Relaxed structures: Hf2InTe4

One point defect at a time was put into Hf2InTe4: Te vacancy (5-fold site); In-on-Hf antisite (site 2 of 2). The perfect cell has 28 atoms. Its lattice was held, and the atoms relaxed.

Hf2InTe4 (P2/m), relaxed in r2SCAN:
{"group": "P2/m", "cell": {"a": 6.948, "b": 4.019, "c": 8.567, "beta": 105.27}, "sites": [["Hf", "1f", 0, 0.5, 0.5], ["Hf", "1g", 0.5, 0, 0.5], ["In", "1a", 0, 0, 0], ["Te", "2m", 0.237, 0, 0.7111], ["Te", "2n", 0.2659, 0.5, 0.2883]]}

Hf2InTe4 (P2/m), relaxed in PBEsol:
{"group": "P2/m", "cell": {"a": 6.784, "b": 3.924, "c": 8.432, "beta": 105.17}, "sites": [["Hf", "1f", 0, 0.5, 0.5], ["Hf", "1g", 0.5, 0, 0.5], ["In", "1a", 0, 0, 0], ["Te", "2m", 0.2395, 0, 0.7174], ["Te", "2n", 0.2639, 0.5, 0.2817]]}

A neutral Te vacancy (5-fold site) in Hf2InTe4 (P2/m), 28-atom cell, relaxed in r2SCAN:
27
Lattice="4.6886 0 8.2664 -6.9476 8.0385 -0.0028 -6.9476 -8.0385 -0.0028" pbc="T T T"
In -6.836 -4.467 0.129
In -5.763 -6.229 2.21
Te -2.374 -4.115 2.284
Te -5.809 -2.103 2.293
Te -2.315 -0.055 2.277
Te -9.324 -0.029 2.299
Te -5.795 1.953 2.283
Te -2.331 3.973 2.299
Te -5.825 6.02 2.301
Hf -4.694 -4.15 4.035
Hf -1.227 -2.095 4.015
Hf -8.154 -2.009 4.048
Hf -4.618 -0.056 4.019
Hf -8.119 1.938 4.031
Hf -1.154 1.936 4.037
Hf -4.648 4.039 4.021
Hf 2.27 -0.016 4.1
Te -3.466 -6.069 5.817
Te -6.987 -4.056 5.765
Te -3.531 -2.124 5.757
Te -0.058 -0.088 5.803
Te -6.944 -0.042 5.767
Te -3.49 1.954 5.754
Te -6.967 3.968 5.759
Te -3.51 5.985 5.803
In -2.327 -0.211 8.152
In -2.273 4.099 8.179

A neutral Te vacancy (5-fold site) in Hf2InTe4 (P2/m), 28-atom cell, relaxed in PBEsol:
27
Lattice="4.5757 0 8.1389 -6.7837 7.8473 -0.0008 -6.7837 -7.8473 -0.0008" pbc="T T T"
In -6.64 -4.39 0.008
In -5.599 -6.118 2.102
Te -2.346 -4.012 2.194
Te -5.682 -2.066 2.166
Te -9.134 -0.027 2.206
Te -2.239 -0.022 2.189
Te -5.667 1.904 2.189
Te -2.249 3.862 2.208
Te -5.681 5.898 2.19
Hf -4.556 3.934 3.946
Hf -4.542 -3.95 4.012
Hf -7.94 -1.978 3.98
Hf -1.179 -2.022 3.951
Hf -4.557 -0.076 3.953
Hf -7.937 1.893 3.971
Hf -1.22 1.892 4.033
Hf -4.509 7.752 4.085
Te -6.82 -3.969 5.734
Te -6.788 -0.038 5.745
Te -3.453 1.902 5.745
Te -6.802 3.881 5.722
Te -3.424 -5.908 5.773
Te -3.421 -2.068 5.761
Te -0.051 -0.076 5.765
Te -3.409 5.814 5.783
In -2.267 -0.125 8.055
In -2.222 3.958 8.074

A neutral In-on-Hf antisite (site 2 of 2) in Hf2InTe4 (P2/m), 28-atom cell, relaxed in r2SCAN:
{"group": "C2/m", "cell": {"a": 13.895, "b": 16.077, "c": 9.503, "beta": 119.58}, "sites": [["Hf", "2d", 0, 0.5, 0.5], ["Hf", "4h", 0, 0.2546, 0.5], ["Hf", "8j", 0.2461, 0.3741, 0.5008], ["In", "2a", 0, 0, 0], ["In", "2b", 0, 0.5, 0], ["In", "2c", 0, 0, 0.5], ["In", "4g", 0, 0.2479, 0], ["Te", "4i", 0.2366, 0.5, 0.7121], ["Te", "4i", 0.2452, 0, 0.7081], ["Te", "8j", 0.0079, 0.3766, 0.2856], ["Te", "8j", 0.0167, 0.132, 0.2884], ["Te", "8j", 0.2361, 0.2479, 0.7111]]}

A neutral In-on-Hf antisite (site 2 of 2) in Hf2InTe4 (P2/m), 28-atom cell, relaxed in PBEsol:
{"group": "C2/m", "cell": {"a": 13.567, "b": 15.695, "c": 9.337, "beta": 119.35}, "sites": [["Hf", "2d", 0, 0.5, 0.5], ["Hf", "4h", 0, 0.257, 0.5], ["Hf", "8j", 0.2444, 0.3739, 0.5008], ["In", "2a", 0, 0, 0], ["In", "2b", 0, 0.5, 0], ["In", "2c", 0, 0, 0.5], ["In", "4g", 0, 0.2475, 0], ["Te", "4i", 0.2386, 0.5, 0.7186], ["Te", "4i", 0.2465, 0, 0.7144], ["Te", "8j", 0.0047, 0.3771, 0.2765], ["Te", "8j", 0.0151, 0.1319, 0.2841], ["Te", "8j", 0.238, 0.2474, 0.7175]]}
